Relaxed structures: WMo3Se8

One point defect at a time was put into WMo3Se8: Se vacancy (site 1 of 4); Mo-on-Se antisite (site 1 of 4); Se-on-Mo antisite (site 1 of 3). The perfect cell has 24 atoms. Its lattice was held, and the atoms relaxed.

WMo3Se8 (Pmm2), relaxed in rev-vdW-DF2 (VASP):
{"group": "Pmm2", "cell": {"a": 3.303, "b": 13.038, "c": 5.721}, "sites": [["Mo", "1b", 0, 0.5, 0.3333], ["Mo", "1c", 0.5, 0, 0.1676], ["Mo", "1d", 0.5, 0.5, 0.8333], ["Se", "2g", 0, 0.129, 0.3332], ["Se", "2g", 0, 0.3714, 0.6666], ["Se", "2h", 0.5, 0.1289, 0.8336], ["Se", "2h", 0.5, 0.3714, 0.1666], ["W", "1a", 0, 0, 0.6657]]}

A neutral Se vacancy (site 1 of 4) in WMo3Se8 (Pmm2), 24-atom cell, relaxed in rev-vdW-DF2 (VASP):
23
Lattice="-6.6059 0 0 3.303 0 5.7213 0 13.0383 0" pbc="T T T"
Mo -1.651 6.526 0.901
Se -1.651 11.344 0.948
Se -4.954 1.667 0.952
Se -1.651 1.669 0.953
Mo -4.954 6.532 0.954
Se -4.954 11.344 0.952
Se -3.275 4.87 1.924
Se -0.028 4.87 1.924
Se -3.309 8.199 1.904
Se 0.006 8.199 1.904
W -3.302 13.024 1.913
W -0.001 13.024 1.913
Se -3.302 1.67 3.814
Se -0.001 1.67 3.814
Mo -3.349 6.526 3.842
Mo 0.046 6.526 3.842
Se -3.306 11.342 3.816
Se 0.004 11.342 3.816
Se -1.651 4.87 4.735
Se 1.651 4.836 4.768
Se -1.651 8.199 4.776
Mo -1.651 13.023 4.761
Mo 1.651 13.029 4.762

A neutral Mo-on-Se antisite (site 1 of 4) in WMo3Se8 (Pmm2), 24-atom cell, spin-polarized, relaxed in rev-vdW-DF2 (VASP):
24
Lattice="-6.6059 0 0 3.303 0 5.7213 0 13.0383 0" pbc="T T T"
Mo -4.954 6.557 0.948
Mo -1.651 6.551 0.898
Se -1.651 11.305 0.942
Se -4.954 1.63 0.958
Se -1.651 1.633 0.967
Se -4.954 11.3 0.959
Se -3.307 4.878 1.898
Se 0.004 4.878 1.898
Se -3.323 8.247 1.89
Se 0.02 8.247 1.89
W -3.307 12.981 1.918
W 0.004 12.981 1.918
Se -3.296 1.635 3.818
Se -0.007 1.635 3.818
Mo -3.345 6.549 3.832
Mo 0.042 6.549 3.832
Se -3.32 11.3 3.832
Se 0.017 11.3 3.832
Se 1.651 4.844 4.761
Se -1.651 4.877 4.768
Se -1.651 8.246 4.785
Mo 1.651 8.429 4.754
Mo -1.651 12.978 4.772
Mo 1.651 13.005 4.769

A neutral Se-on-Mo antisite (site 1 of 3) in WMo3Se8 (Pmm2), 24-atom cell, spin-polarized, relaxed in rev-vdW-DF2 (VASP):
{"group": "Amm2", "cell": {"a": 13.038, "b": 6.606, "c": 11.443}, "sites": [["Mo", "2a", 0, 0, 0.1637], ["Mo", "2a", 0, 0, 0.6633], ["Mo", "2b", 0.5, 0, 0.827], ["Mo", "4e", 0.5, 0.2396, 0.0786], ["Se", "2b", 0.5, 0, 0.3965], ["Se", "4c", 0.1285, 0, 0.8305], ["Se", "4c", 0.1288, 0, 0.3308], ["Se", "4c", 0.3725, 0, 0.6617], ["Se", "4c", 0.3727, 0, 0.1647], ["Se", "8f", 0.1293, 0.2497, 0.0811], ["Se", "8f", 0.3634, 0.2287, 0.9156], ["W", "4d", 0, 0.2499, 0.415]]}
